Relaxed structures: Ag7Al

In Ag7Al, one Al atom in 4 was replaced by Ga or Ge. All runs used one cell of 32 atoms, in which the atoms and the lattice relaxed.

Ga substituting for Al in Ag7Al (Fm-3m), 1 in 4, relaxed in r2SCAN:
{"group": "Pm-3m", "cell": {"a": 8.166}, "sites": [["Ag", "1a", 0, 0, 0], ["Ag", "3c", 0, 0.5, 0.5], ["Ag", "12i", 0, 0.2499, 0.2499], ["Ag", "12j", 0.2489, 0.2489, 0.5], ["Al", "3d", 0, 0, 0.5], ["Ga", "1b", 0.5, 0.5, 0.5]]}

Ga substituting for Al in Ag7Al (Fm-3m), 1 in 4, relaxed in PBEsol:
{"group": "Pm-3m", "cell": {"a": 8.079}, "sites": [["Ag", "1a", 0, 0, 0], ["Ag", "3c", 0, 0.5, 0.5], ["Ag", "12i", 0, 0.2499, 0.2499], ["Ag", "12j", 0.2491, 0.2491, 0.5], ["Al", "3d", 0, 0, 0.5], ["Ga", "1b", 0.5, 0.5, 0.5]]}

Ga substituting for Al in Ag7Al (Fm-3m), 1 in 4, relaxed in HSE06:
{"group": "Pm-3m", "cell": {"a": 8.224}, "sites": [["Ag", "1a", 0, 0, 0], ["Ag", "3c", 0, 0.5, 0.5], ["Ag", "12i", 0, 0.2499, 0.2499], ["Ag", "12j", 0.2489, 0.2489, 0.5], ["Al", "3d", 0, 0, 0.5], ["Ga", "1b", 0.5, 0.5, 0.5]]}

Ge substituting for Al in Ag7Al (Fm-3m), 1 in 4, relaxed in r2SCAN:
{"group": "Pm-3m", "cell": {"a": 8.174}, "sites": [["Ag", "1a", 0, 0, 0], ["Ag", "3c", 0, 0.5, 0.5], ["Ag", "12i", 0, 0.2498, 0.2498], ["Ag", "12j", 0.2477, 0.2477, 0.5], ["Al", "3d", 0, 0, 0.5], ["Ge", "1b", 0.5, 0.5, 0.5]]}

Ge substituting for Al in Ag7Al (Fm-3m), 1 in 4, relaxed in PBEsol:
{"group": "Pm-3m", "cell": {"a": 8.085}, "sites": [["Ag", "1a", 0, 0, 0], ["Ag", "3c", 0, 0.5, 0.5], ["Ag", "12i", 0, 0.2499, 0.2499], ["Ag", "12j", 0.2481, 0.2481, 0.5], ["Al", "3d", 0, 0, 0.5], ["Ge", "1b", 0.5, 0.5, 0.5]]}

Ge substituting for Al in Ag7Al (Fm-3m), 1 in 4, relaxed in HSE06:
{"group": "Pm-3m", "cell": {"a": 8.23}, "sites": [["Ag", "1a", 0, 0, 0], ["Ag", "3c", 0, 0.5, 0.5], ["Ag", "12i", 0, 0.2498, 0.2498], ["Ag", "12j", 0.248, 0.248, 0.5], ["Al", "3d", 0, 0, 0.5], ["Ge", "1b", 0.5, 0.5, 0.5]]}
